Relaxed structures: CsBC7

The amount of P in CsBC7 was varied, by putting it in place of one C atom (site 2 of 5) in cells of 36 and 9 atoms. In each cell the atoms and the lattice relaxed.

P substituting for C (site 2 of 5) in CsBC7 (Amm2), 3.57% P, relaxed in PBEsol (VASP):
36
Lattice="-5.9763 5.1207 0 5.9763 5.1207 0 0 0 -8.8768" pbc="T T T"
Cs -2.931 5.121 -8.842
Cs 2.931 5.121 -8.842
C 0 1.364 -8.089
C 0 3.83 -8.14
C 0 6.411 -8.14
C 0 8.878 -8.089
B 0 0 -7.391
C 0 2.604 -7.372
B 0 5.121 -7.369
C 0 7.637 -7.372
C 0 0 -5.9
C 0 2.593 -5.913
C 0 5.121 -5.857
C 0 7.649 -5.913
C 0 1.293 -5.215
C 0 8.949 -5.215
C 0 3.867 -5.148
C 0 6.374 -5.148
Cs -2.988 2.56 -4.588
Cs 2.988 2.56 -4.588
C 0 1.286 -3.793
C 0 8.955 -3.793
C 0 3.881 -3.701
C 0 6.36 -3.701
C 0 0 -3.183
B 0 2.571 -2.954
C 0 5.121 -2.957
B 0 7.67 -2.954
P 0 0 -1.488
C 0 5.121 -1.468
C 0 2.636 -1.43
C 0 7.605 -1.43
C 0 3.869 -0.715
C 0 6.372 -0.715
C 0 1.468 -0.622
C 0 8.773 -0.622

P substituting for C (site 2 of 5) in CsBC7 (Amm2), 14.3% P, relaxed in PBEsol (VASP) (doubtful):
9
Lattice="0 -5.3308 0 0 2.6654 -4.6304 5.9988 0 0" pbc="T T T"
Cs 2.999 -2.665 -4.416
C 0 -1.295 -3.911
C 0 1.295 -3.911
C 0 0 -3.275
B 0 -2.665 -3.104
P 0 0 -1.579
C 0 -2.665 -1.525
C 0 -3.863 -0.715
C 0 -1.467 -0.715
